Computed properties of BaAu3 (R-3m)

This crystal was derived from BaPt3 (R-3m) by replacing Pt by Au.

The DFT code relaxed the cell in r2SCAN, with the DFT code's soft PAW datasets, plane waves to 500 eV, Gaussian smearing of 0.1 eV. A copy was also relaxed with the hybrid HSE06.

Computing times, on virtual CPUs of a shared AMD EPYC server
Method | k-points | One run
r2SCAN | 10×10×10 | 74 s on 1 CPU
r2SCAN+SOC | 10×10×10 | 66 s on 2 CPUs
HSEsol | 8×8×8 | 58 s on 6 CPUs
HSE06 | 8×8×8 | 48 s on 6 CPUs
One run is the wall time to compute the 4-atom cell from scratch, at fixed geometry with those k-points, plus any analysis of its bands, orbitals and charges, which differs between methods.

The plasma energy is the unscreened one, from the bands' slopes on the Fermi surface, which was sampled on a fine grid of its own, and not on the k-mesh. It is not the plasmon's energy, which is shifted by transitions between bands. Among metals that have been measured, Drude fits to optical data mostly come within 10% of such values for simple and noble metals. They are up to about 40% lower for transition metals and their compounds, and lower still for strongly correlated ones. The mean over directions is a root mean square, and can be far from the value in any one direction: here the values in the basal plane and along c differ by a factor of up to 2.8. Spin-orbit coupling can matter with Au: in tests on metals with 5d elements, it lowered the plasma energy by 5% typically and 17% at most. The resistivity is only the part that phonons cause in a perfect, ordered crystal, by the Boltzmann equation with harmonic phonons and no thermal expansion. In tests, half of 74 compounds measured 1.1 to 2 times r2SCAN's value, or 1.2 to 2.1 times PBEsol's, in part from their defects. A quarter measured more, carbides often several times as much, and a few about a third less than was computed. Spin-orbit coupling is left out, and can matter with Au: in tests with Ta, W, Re, Ir and Pt, leaving it out put the resistivity 4 to 36% low. The mean over directions is the inverse of the mean conductivity, and is near a polycrystal's value. HSE06 tends to make a metal's bands too wide and its moments too large, so a GGA is often nearer to measurement.

Property | Method and value
Formation energy (eV/atom) | r2SCAN gives −0.605, HSE06 gives −0.533
Volume per atom (Å³) | r2SCAN gives 26.27, HSE06 gives 26.73
Resistivity from phonons at 300 K (mean over directions), in μΩ cm | r2SCAN gives 26.1
Drude plasma energy (mean over directions), in eV | r2SCAN gives 4.34

It has no band gap in r2SCAN. It has none in HSEsol or HSE06 either.

At 0 K, r2SCAN finds no imaginary vibration in a supercell of 256 atoms, though the machine-learned potential PET-OMat-S finds a vibration that is very soft or unstable.

data_BaAu3
_symmetry_space_group_name_H-M 'R-3m'
_symmetry_Int_Tables_number 166
_cell_length_a 4.74
_cell_length_b 4.74
_cell_length_c 16.198
_cell_angle_alpha 90
_cell_angle_beta 90
_cell_angle_gamma 120
loop_
_atom_site_label
_atom_site_fract_x
_atom_site_fract_y
_atom_site_fract_z
Ba1 0 0 0
Au1 0 0 0.5
Au2 0 0 0.2049